HfZr3O (Pm-3m)

The starting structure is a calculated one from the Alexandria database (agm002560056).

Method
The geometry is from r2SCAN (our DFT code, 500 eV cutoff) under symmetry constraints. Values from PBEsol (our DFT code) follow a separate relaxation.

Computing times, on virtual CPUs of a shared AMD EPYC server
Method | k-points | One run
r2SCAN (our DFT code) | 9×9×9 | 15 s on 1 CPU
PBEsol (our DFT code) | 9×9×9 | 12 s on 1 CPU
SCAN (VASP) | 9×9×9 | not given
HSE06 (our DFT code) | 7×7×7 | 23 s on 4 CPUs
HISS (our DFT code) | 7×7×7 | 24 s on 4 CPUs
One run is the wall time to compute the 5-atom cell from scratch, at fixed geometry with those k-points, plus any analysis of its bands, orbitals and charges, which differs between methods.

The plasma energy is the unscreened one, from the bands' slopes on the Fermi surface, which was sampled on a fine grid of its own, and not on the k-mesh. It is not the plasmon's energy, which is shifted by transitions between bands. Among metals that have been measured, Drude fits to optical data mostly come within 10% of such values for simple and noble metals. They are up to about 40% lower for transition metals and their compounds, and lower still for strongly correlated ones. Spin-orbit coupling can matter with Hf: in tests on metals with 5d elements, it lowered the plasma energy by 5% typically and 17% at most. The resistivity is only the part that phonons cause in a perfect, ordered crystal, by the Boltzmann equation with harmonic phonons and no thermal expansion. ABINIT's is scaled to our DFT code's PBEsol plasma energy. In tests, half of 74 compounds measured 1.1 to 2 times r2SCAN's value, or 1.2 to 2.1 times PBEsol's, in part from their defects. A quarter measured more, carbides often several times as much, and a few about a third less than was computed. Oxides are less sure: in IrO₂, both functionals give only about a quarter of a clean crystal's value. Spin-orbit coupling is left out, and can matter with Hf: in tests with Ta, W, Re, Ir and Pt, leaving it out put the resistivity 4 to 36% low.

Structure
data_HfZr3O
_symmetry_space_group_name_H-M 'Pm-3m'
_symmetry_Int_Tables_number 221
_cell_length_a 4.534
_cell_length_b 4.534
_cell_length_c 4.534
_cell_angle_alpha 90
_cell_angle_beta 90
_cell_angle_gamma 90
loop_
_atom_site_label
_atom_site_fract_x
_atom_site_fract_y
_atom_site_fract_z
O1 0.5 0.5 0.5
Zr1 0 0.5 0.5
Hf1 0 0 0

Stability
At 0 K, r2SCAN finds no imaginary vibration in a supercell of 135 atoms.

Properties
Property | Method and value
Formation energy (eV/atom) | r2SCAN gives −1.192, PBEsol gives −1.176
Volume per atom (Å³) | r2SCAN gives 18.65, PBEsol gives 18.04
Resistivity from phonons at 300 K (mean over directions), in μΩ cm | r2SCAN gives 22.6, PBEsol gives 20.2
Drude plasma energy (mean over directions), in eV | r2SCAN gives 4.62, PBEsol gives 4.75

It has no band gap in r2SCAN, and the states at the Fermi level are mainly Zr d and Hf d. It has none in HSE06 or HISS either.